Relaxed structures: In7GaSe8

One point defect at a time was put into In7GaSe8: Se vacancy (site 8 of 8); Ga interstitial. The perfect cell has 48 atoms. Its lattice was held, and the atoms relaxed.

In7GaSe8 (P3m1), relaxed in r2SCAN+D3(BJ):
{"group": "P3m1", "cell": {"a": 3.987, "c": 33.6}, "sites": [["Ga", "1b", "1/3", "2/3", 0.4586], ["In", "1a", 0, 0, 0.2115], ["In", "1a", 0, 0, 0.2944], ["In", "1a", 0, 0, 0.7062], ["In", "1a", 0, 0, 0.7891], ["In", "1b", "1/3", "2/3", 0.0416], ["In", "1b", "1/3", "2/3", 0.5365], ["In", "1b", "1/3", "2/3", 0.9588], ["Se", "1b", "1/3", "2/3", 0.1734], ["Se", "1b", "1/3", "2/3", 0.3326], ["Se", "1b", "1/3", "2/3", 0.6681], ["Se", "1b", "1/3", "2/3", 0.8272], ["Se", "1c", "2/3", "1/3", 0.0798], ["Se", "1c", "2/3", "1/3", 0.4271], ["Se", "1c", "2/3", "1/3", 0.5745], ["Se", "1c", "2/3", "1/3", 0.9206]]}

In7GaSe8 (P3m1), relaxed in rVV10:
{"group": "P3m1", "cell": {"a": 4.085, "c": 33.233}, "sites": [["Ga", "1b", "1/3", "2/3", 0.5428], ["In", "1a", 0, 0, 0.2098], ["In", "1a", 0, 0, 0.2951], ["In", "1a", 0, 0, 0.7043], ["In", "1a", 0, 0, 0.7896], ["In", "1b", "1/3", "2/3", 0.0423], ["In", "1b", "1/3", "2/3", 0.4624], ["In", "1b", "1/3", "2/3", 0.957], ["Se", "1b", "1/3", "2/3", 0.1707], ["Se", "1b", "1/3", "2/3", 0.3341], ["Se", "1b", "1/3", "2/3", 0.6652], ["Se", "1b", "1/3", "2/3", 0.8287], ["Se", "1c", "2/3", "1/3", 0.0814], ["Se", "1c", "2/3", "1/3", 0.4234], ["Se", "1c", "2/3", "1/3", 0.5751], ["Se", "1c", "2/3", "1/3", 0.9179]]}

A neutral Se vacancy (site 8 of 8) in In7GaSe8 (P3m1), 48-atom cell, relaxed in r2SCAN+D3(BJ):
{"group": "P31m", "cell": {"a": 6.906, "c": 33.6}, "sites": [["Ga", "1a", 0, 0, 0.4564], ["Ga", "2b", "1/3", "2/3", 0.4551], ["In", "1a", 0, 0, 0.0432], ["In", "1a", 0, 0, 0.5342], ["In", "1a", 0, 0, 0.9602], ["In", "2b", "1/3", "2/3", 0.0427], ["In", "2b", "1/3", "2/3", 0.5332], ["In", "2b", "1/3", "2/3", 0.9597], ["In", "3c", 0, 0.2821, 0.2988], ["In", "3c", 0, 0.3181, 0.215], ["In", "3c", 0, 0.3333, 0.7883], ["In", "3c", 0, 0.3333, 0.7053], ["Se", "1a", 0, 0, 0.1715], ["Se", "1a", 0, 0, 0.667], ["Se", "1a", 0, 0, 0.8265], ["Se", "2b", "1/3", "2/3", 0.1795], ["Se", "2b", "1/3", "2/3", 0.331], ["Se", "2b", "1/3", "2/3", 0.6671], ["Se", "2b", "1/3", "2/3", 0.8265], ["Se", "3c", 0, 0.6651, 0.5716], ["Se", "3c", 0, 0.6654, 0.0811], ["Se", "3c", 0, 0.6673, 0.9216], ["Se", "3c", 0, 0.6693, 0.4239]]}

A neutral Se vacancy (site 8 of 8) in In7GaSe8 (P3m1), 48-atom cell, relaxed in rVV10:
{"group": "P31m", "cell": {"a": 7.076, "c": 33.233}, "sites": [["Ga", "1a", 0, 0, 0.5444], ["Ga", "2b", "1/3", "2/3", 0.546], ["In", "1a", 0, 0, 0.0409], ["In", "1a", 0, 0, 0.4642], ["In", "1a", 0, 0, 0.9553], ["In", "2b", "1/3", "2/3", 0.0415], ["In", "2b", "1/3", "2/3", 0.4654], ["In", "2b", "1/3", "2/3", 0.9561], ["In", "3c", 0, 0.6667, 0.2959], ["In", "3c", 0, 0.6667, 0.2105], ["In", "3c", 0, 0.681, 0.7864], ["In", "3c", 0, 0.7178, 0.6998], ["Se", "1a", 0, 0, 0.1713], ["Se", "1a", 0, 0, 0.3352], ["Se", "1a", 0, 0, 0.8309], ["Se", "2b", "1/3", "2/3", 0.1713], ["Se", "2b", "1/3", "2/3", 0.3351], ["Se", "2b", "1/3", "2/3", 0.667], ["Se", "2b", "1/3", "2/3", 0.823], ["Se", "3c", 0, 0.3298, 0.5781], ["Se", "3c", 0, 0.3325, 0.0805], ["Se", "3c", 0, 0.3351, 0.426], ["Se", "3c", 0, 0.3351, 0.9166]]}

A neutral Ga interstitial in In7GaSe8 (P3m1), 48-atom cell, relaxed in r2SCAN+D3(BJ):
{"group": "P31m", "cell": {"a": 6.906, "c": 33.6}, "sites": [["Ga", "1a", 0, 0, 0.3827], ["Ga", "3c", 0, 0.6703, 0.4669], ["In", "1a", 0, 0, 0.2016], ["In", "1a", 0, 0, 0.284], ["In", "1a", 0, 0, 0.7092], ["In", "1a", 0, 0, 0.7917], ["In", "2b", "1/3", "2/3", 0.2035], ["In", "2b", "1/3", "2/3", 0.2862], ["In", "2b", "1/3", "2/3", 0.7091], ["In", "2b", "1/3", "2/3", 0.7916], ["In", "3c", 0, 0.6667, 0.9562], ["In", "3c", 0, 0.6668, 0.0387], ["In", "3c", 0, 0.6685, 0.5446], ["Se", "3c", 0, 0.3321, 0.4352], ["Se", "3c", 0, 0.3333, 0.9183], ["Se", "3c", 0, 0.3333, 0.0768], ["Se", "3c", 0, 0.3349, 0.5824], ["Se", "3c", 0, 0.6645, 0.1654], ["Se", "3c", 0, 0.6665, 0.8296], ["Se", "3c", 0, 0.6668, 0.6711], ["Se", "3c", 0, 0.6691, 0.3248]]}

A neutral Ga interstitial in In7GaSe8 (P3m1), 48-atom cell, relaxed in rVV10:
{"group": "P31m", "cell": {"a": 7.076, "c": 33.233}, "sites": [["Ga", "1a", 0, 0, 0.6175], ["Ga", "3c", 0, 0.3313, 0.5329], ["In", "1a", 0, 0, 0.2069], ["In", "1a", 0, 0, 0.2916], ["In", "1a", 0, 0, 0.7164], ["In", "1a", 0, 0, 0.801], ["In", "2b", "1/3", "2/3", 0.207], ["In", "2b", "1/3", "2/3", 0.2916], ["In", "2b", "1/3", "2/3", 0.7139], ["In", "2b", "1/3", "2/3", 0.7986], ["In", "3c", 0, 0.3322, 0.4529], ["In", "3c", 0, 0.3332, 0.0453], ["In", "3c", 0, 0.3332, 0.9607], ["Se", "3c", 0, 0.3325, 0.6746], ["Se", "3c", 0, 0.3334, 0.3304], ["Se", "3c", 0, 0.3335, 0.1683], ["Se", "3c", 0, 0.3357, 0.8377], ["Se", "3c", 0, 0.6657, 0.4144], ["Se", "3c", 0, 0.6666, 0.084], ["Se", "3c", 0, 0.6667, 0.9217], ["Se", "3c", 0, 0.667, 0.5655]]}
